Orthorhombic CdSiH3F3 from first principles

This crystal was derived from CdSnH3F3 (Pmmm; itself made from ScF3 by substitution) by replacing Sn by Si.

PBEsol: plane-wave DFT (GPAW), gave the structure
SevenNet-l3i5: machine-learned potential, relaxed for itself

Computing times, on virtual CPUs of a shared server
Method | k-points | One run
PBEsol (GPAW) | 9×10×4 | 2.4 min on 2 CPUs
SevenNet-l3i5 | n/a | under 1 s on 1 CPU
One run is the wall time to compute the 8-atom cell from scratch, at fixed geometry with those k-points, plus any analysis of its bands, orbitals and charges, which differs between methods.

A machine-learned potential finds that this structure, once disturbed, distorts and gains at least 159 meV per atom. The density of states is a broadened average over interpolated bands, and can be 20% or more from the value at the Fermi level itself.

The crystal is orthorhombic (Pmmm). Its primitive cell in JSON:
{"lattice_angstrom": [[3.6866, 0.0, 0.0], [0.0, 3.4788, 0.0], [0.0, 0.0, 8.6326]], "species": ["H", "H", "H", "F", "F", "F", "Cd", "Si"], "fractional": [[0.0, 0.5, 0.0], [0.5, 0.0, 0.5], [0.0, 0.5, 0.5], [0.0, 0.0, 0.192], [0.5, 0.0, 0.0], [0.0, 0.0, 0.808], [0.0, 0.0, 0.5], [0.0, 0.0, 0.0]]}

At 0 K, SevenNet-l3i5 finds it unstable, with imaginary vibration at the zone centre (down to 644i cm⁻¹).

Method | Formation energy (eV/atom) | Volume per atom (Å³) | Density of states at E_F (states/eV per atom)
PBEsol | −1.169 | 13.84 | 0.09
SevenNet-l3i5 | −1.193 | 14.55 | n/a

It has no band gap in PBEsol.